Relaxed structures: HfPtPd2

Films of HfPtPd2 with (001) faces were cut to different thicknesses. Each has the bulk's composition, and bare surfaces. Indices refer to the conventional cell of the ordered crystal (Cmcm). On the hexagonal axes of the simpler crystal in which Pd and Hf aren't told apart, (001) is of the type {0001}. The in-plane lattice was held at the bulk's, and all atoms relaxed.

HfPtPd2 (Cmcm), relaxed in PBEsol:
{"group": "Cmcm", "cell": {"a": 5.587, "b": 9.73, "c": 4.594}, "sites": [["Hf", "4c", 0, 0.1693, 0.75], ["Pd", "8g", 0.2473, 0.4195, 0.75], ["Pt", "4c", 0, 0.3345, 0.25]]}

The (001) surface of HfPtPd2 (Cmcm), 4.6 Å film, relaxed in r2SCAN:
8
Lattice="5.6458 0.0046 0 -2.794 4.868 0 0 0 15.2967" pbc="T T F"
Pd 4.288 0.822 6.452
Pt 0.065 3.273 6.504
Pd 2.872 3.288 6.452
Hf 1.438 0.826 6.719
Hf 1.413 4.047 8.577
Pd -0.021 1.585 8.845
Pt 2.787 1.599 8.793
Pd -1.436 4.051 8.845

The (001) surface of HfPtPd2 (Cmcm), 4.6 Å film, relaxed in PBEsol:
8
Lattice="5.6102 -0.0008 0 -2.781 4.8454 0 0 0 15.2967" pbc="T T F"
Pd 4.248 0.807 6.475
Pt 0.054 3.252 6.527
Pd 2.839 3.262 6.475
Hf 1.421 0.816 6.693
Hf 1.408 4.029 8.604
Pd -0.01 1.583 8.822
Pt 2.775 1.593 8.77
Pd -1.419 4.038 8.822

The (001) surface of HfPtPd2 (Cmcm), 6.9 Å film, relaxed in r2SCAN:
12
Lattice="5.6458 0.0046 0 -2.794 4.868 0 0 0 17.5934" pbc="T T F"
Pd 4.268 0.805 6.478
Pt 0.08 3.282 6.528
Pd 2.848 3.28 6.478
Hf 1.432 0.822 6.645
Pd -0.048 1.599 8.797
Pt 2.818 1.617 8.797
Pd -1.438 4.02 8.797
Hf 1.398 4.038 8.797
Hf 1.432 0.822 10.948
Pd 4.268 0.805 11.115
Pt 0.08 3.282 11.065
Pd 2.848 3.28 11.115

The (001) surface of HfPtPd2 (Cmcm), 6.9 Å film, relaxed in PBEsol:
12
Lattice="5.6102 -0.0008 0 -2.781 4.8454 0 0 0 17.5934" pbc="T T F"
Pd 4.235 0.795 6.501
Pt 0.07 3.261 6.541
Pd 2.822 3.256 6.501
Hf 1.42 0.815 6.644
Pd -0.039 1.598 8.797
Pt 2.806 1.611 8.797
Pd -1.421 4.006 8.797
Hf 1.394 4.021 8.797
Hf 1.42 0.815 10.949
Pd 4.235 0.795 11.092
Pt 0.07 3.261 11.053
Pd 2.822 3.256 11.092

The (001) surface of HfPtPd2 (Cmcm), 9.2 Å film, relaxed in r2SCAN:
16
Lattice="5.6458 0.0046 0 -2.794 4.868 0 0 0 19.8901" pbc="T T F"
Pd 4.285 0.817 6.467
Pt 0.092 3.289 6.503
Pd 2.867 3.288 6.467
Hf 1.452 0.833 6.666
Hf 1.412 4.046 8.722
Pd -0.024 1.613 8.802
Pt 2.83 1.625 8.814
Pd -1.414 4.033 8.802
Pd 4.266 0.839 11.088
Pt 0.021 3.248 11.076
Pd 2.876 3.26 11.088
Hf 1.439 0.826 11.168
Hf 1.4 4.039 13.224
Pd -0.016 1.585 13.423
Pt 2.76 1.584 13.387
Pd -1.433 4.055 13.423

The (001) surface of HfPtPd2 (Cmcm), 9.2 Å film, relaxed in PBEsol:
16
Lattice="5.6102 -0.0008 0 -2.781 4.8454 0 0 0 19.8901" pbc="T T F"
Pd 4.249 0.804 6.499
Pt 0.08 3.267 6.528
Pd 2.838 3.263 6.499
Hf 1.436 0.824 6.667
Hf 1.405 4.027 8.745
Pd -0.021 1.61 8.808
Pt 2.818 1.617 8.813
Pd -1.402 4.016 8.808
Hf 1.424 0.817 11.145
Pd 4.231 0.829 11.082
Pt 0.011 3.227 11.077
Pd 2.85 3.235 11.082
Hf 1.393 4.021 13.224
Pd -0.009 1.581 13.391
Pt 2.749 1.578 13.362
Pd -1.42 4.04 13.391
